Relaxed structures: GeH2Cl2

In GeH2Cl2, every Cl atom was replaced by F, Br or I. Each began in the structure of GeH2Cl2, and the atoms and the lattice relaxed within its symmetry.

GeH2Cl2 (C2/m), unstable to distortion according to a learned potential, relaxed in r2SCAN+rVV10 (our DFT code) (doubtful):
{"group": "C2/m", "cell": {"a": 6.679, "b": 3.86, "c": 8.511, "beta": 104.76}, "sites": [["Cl", "4i", 0.2252, 0.5, 0.1804], ["Ge", "2a", 0, 0, 0], ["H", "4i", 0.0375, 0.5, 0.4743]]}

GeH2Cl2 (C2/m), unstable to distortion according to a learned potential, relaxed in rVV10 (our DFT code):
{"group": "C2/m", "cell": {"a": 6.808, "b": 3.932, "c": 8.065, "beta": 105.54}, "sites": [["Cl", "4i", 0.2279, 0.5, 0.1932], ["Ge", "2a", 0, 0, 0], ["H", "4i", 0.0382, 0.5, 0.4741]]}

GeH2Cl2 (C2/m), unstable to distortion according to a learned potential, relaxed in LDA (VASP) (doubtful: it relaxed to a cell whose proportions differ from the given one's by over 8%):
{"group": "C2/m", "cell": {"a": 6.583, "b": 3.806, "c": 7.73, "beta": 105.22}, "sites": [["Cl", "4i", 0.2273, 0.5, 0.1967], ["Ge", "2a", 0, 0, 0], ["H", "4i", 0.0304, 0.5, 0.4636]]}

GeH2F2 (C2/m), unstable to distortion according to a learned potential, relaxed in r2SCAN+rVV10 (our DFT code) (doubtful):
{"group": "C2/m", "cell": {"a": 6.209, "b": 3.57, "c": 6.332, "beta": 105.51}, "sites": [["F", "4i", 0.2087, 0.5, 0.1524], ["Ge", "2a", 0, 0, 0], ["H", "4i", 0.0547, 0.5, 0.4863]]}

GeH2F2 (C2/m), unstable to distortion according to a learned potential, relaxed in rVV10 (our DFT code):
{"group": "C2/m", "cell": {"a": 6.267, "b": 3.603, "c": 6.315, "beta": 105.36}, "sites": [["F", "4i", 0.2097, 0.5, 0.1592], ["Ge", "2a", 0, 0, 0], ["H", "4i", 0.0539, 0.5, 0.4848]]}

GeH2F2 (C2/m), unstable to distortion according to a learned potential, relaxed in LDA (VASP) (doubtful: it relaxed to a cell whose proportions differ from the given one's by over 8%):
{"group": "C2/m", "cell": {"a": 6.165, "b": 3.533, "c": 5.69, "beta": 107.06}, "sites": [["F", "4i", 0.2131, 0.5, 0.1671], ["Ge", "2a", 0, 0, 0], ["H", "4i", 0.0565, 0.5, 0.4835]]}

GeH2Br2 (C2/m), relaxed in r2SCAN+rVV10 (our DFT code) (doubtful):
{"group": "C2/m", "cell": {"a": 6.898, "b": 3.985, "c": 8.927, "beta": 104.86}, "sites": [["Br", "4i", 0.2289, 0.5, 0.1874], ["Ge", "2a", 0, 0, 0], ["H", "4i", 0.0257, 0.5, 0.4681]]}

GeH2Br2 (C2/m), relaxed in rVV10 (our DFT code):
{"group": "C2/m", "cell": {"a": 7.04, "b": 4.063, "c": 8.442, "beta": 105.53}, "sites": [["Br", "4i", 0.2316, 0.5, 0.2018], ["Ge", "2a", 0, 0, 0], ["H", "4i", 0.0299, 0.5, 0.4694]]}

GeH2Br2 (C2/m), relaxed in LDA (VASP) (doubtful: it relaxed to a cell whose proportions differ from the given one's by over 8%):
{"group": "C2/m", "cell": {"a": 6.802, "b": 3.928, "c": 8.113, "beta": 105.1}, "sites": [["Br", "4i", 0.2302, 0.5, 0.2038], ["Ge", "2a", 0, 0, 0], ["H", "4i", 0.0284, 0.5, 0.4645]]}

GeH2I2 (C2/m), relaxed in r2SCAN+rVV10 (our DFT code):
{"group": "C2/m", "cell": {"a": 7.318, "b": 4.225, "c": 9.317, "beta": 105.04}, "sites": [["Ge", "2a", 0, 0, 0], ["H", "4i", 0.0253, 0.5, 0.4701], ["I", "4i", 0.2309, 0.5, 0.1941]]}

GeH2I2 (C2/m), relaxed in rVV10 (our DFT code) (doubtful: it relaxed to a cell whose proportions differ from the given one's by over 8%):
{"group": "C2/m", "cell": {"a": 7.465, "b": 4.306, "c": 8.771, "beta": 106.05}, "sites": [["Ge", "2a", 0, 0, 0], ["H", "4i", 0.0254, 0.5, 0.4686], ["I", "4i", 0.2356, 0.5, 0.2111]]}

GeH2Br2 (C2/m), held on the lattice of GeH2Cl2, relaxed in r2SCAN+rVV10 (our DFT code) (doubtful):
{"group": "C2/m", "cell": {"a": 6.682, "b": 3.86, "c": 8.501, "beta": 104.65}, "sites": [["Br", "4i", 0.2323, 0.5, 0.2026], ["Ge", "2a", 0, 0, 0], ["H", "4i", 0.0357, 0.5, 0.4728]]}

GeH2Br2 (C2/m), held on the lattice of GeH2Cl2, relaxed in rVV10 (our DFT code):
{"group": "C2/m", "cell": {"a": 6.809, "b": 3.931, "c": 8.062, "beta": 105.5}, "sites": [["Br", "4i", 0.2364, 0.5, 0.2173], ["Ge", "2a", 0, 0, 0], ["H", "4i", 0.0366, 0.5, 0.4726]]}

GeH2Br2 (C2/m), held on the lattice of GeH2Cl2, relaxed in LDA (VASP) (doubtful: it relaxed to a cell whose proportions differ from the given one's by over 8%):
{"group": "C2/m", "cell": {"a": 6.599, "b": 3.806, "c": 7.684, "beta": 105.28}, "sites": [["Br", "4i", 0.236, 0.5, 0.2213], ["Ge", "2a", 0, 0, 0], ["H", "4i", 0.044, 0.5, 0.4752]]}
